Relaxed structures: PbHgS2

In PbHgS2, one Hg atom in 7 was replaced by Cu or Au. All runs used one cell of 28 atoms, in which the atoms and the lattice relaxed.

PbHgS2 (R3m), relaxed in rev-vdW-DF2 (VASP):
{"group": "R3m", "cell": {"a": 4.087, "c": 22.562}, "sites": [["Hg", "3a", 0, 0, 0.1069], ["Pb", "3a", 0, 0, 0.9515], ["S", "3a", 0, 0, 0.2186], ["S", "3a", 0, 0, 0.3889]]}

PbHgS2 (R3m), relaxed in r2SCAN+rVV10 (VASP):
{"group": "R3m", "cell": {"a": 4.057, "c": 22.461}, "sites": [["Hg", "3a", 0, 0, 0.893], ["Pb", "3a", 0, 0, 0.0484], ["S", "3a", 0, 0, 0.6108], ["S", "3a", 0, 0, 0.7818]]}

Cu substituting for Hg in PbHgS2 (R3m), 1 in 7, spin-polarized, relaxed in rev-vdW-DF2 (VASP):
{"group": "R3", "cell": {"a": 10.725, "c": 22.482}, "sites": [["Cu", "3a", 0, 0, 0.6084], ["Hg", "9b", 0.0573, 0.8117, 0.2772], ["Hg", "9b", 0.1444, 0.4243, 0.6067], ["Pb", "3a", 0, 0, 0.7561], ["Pb", "9b", 0.0438, 0.8141, 0.4346], ["Pb", "9b", 0.1436, 0.4276, 0.7621], ["S", "3a", 0, 0, 0.3234], ["S", "3a", 0, 0, 0.5065], ["S", "9b", 0.0487, 0.8121, 0.1634], ["S", "9b", 0.0533, 0.8136, 0.9913], ["S", "9b", 0.1455, 0.4306, 0.4946], ["S", "9b", 0.1583, 0.453, 0.318]]}

Au substituting for Hg in PbHgS2 (R3m), 1 in 7, spin-polarized, relaxed in rev-vdW-DF2 (VASP):
{"group": "R3", "cell": {"a": 10.752, "c": 22.549}, "sites": [["Au", "3a", 0, 0, 0.2507], ["Hg", "9b", 0.0491, 0.2403, 0.9165], ["Hg", "9b", 0.1428, 0.7183, 0.2493], ["Pb", "3a", 0, 0, 0.098], ["Pb", "9b", 0.0485, 0.2389, 0.7612], ["Pb", "9b", 0.1467, 0.715, 0.093], ["S", "3a", 0, 0, 0.3574], ["S", "3a", 0, 0, 0.5337], ["S", "9b", 0.0447, 0.2295, 0.1994], ["S", "9b", 0.047, 0.2371, 0.0281], ["S", "9b", 0.1428, 0.7155, 0.3612], ["S", "9b", 0.1434, 0.7155, 0.532]]}

Au substituting for Hg in PbHgS2 (R3m), 1 in 7, spin-polarized, relaxed in r2SCAN+rVV10 (VASP) (doubtful):
{"group": "R3", "cell": {"a": 10.664, "c": 22.448}, "sites": [["Au", "3a", 0, 0, 0.6046], ["Hg", "9b", 0.0524, 0.8097, 0.2744], ["Hg", "9b", 0.1428, 0.4253, 0.6073], ["Pb", "3a", 0, 0, 0.7594], ["Pb", "9b", 0.0484, 0.8127, 0.4303], ["Pb", "9b", 0.1427, 0.4277, 0.7624], ["S", "3a", 0, 0, 0.3234], ["S", "3a", 0, 0, 0.4991], ["S", "9b", 0.0487, 0.8093, 0.1629], ["S", "9b", 0.05, 0.8108, 0.992], ["S", "9b", 0.143, 0.4288, 0.4963], ["S", "9b", 0.1495, 0.4381, 0.3248]]}
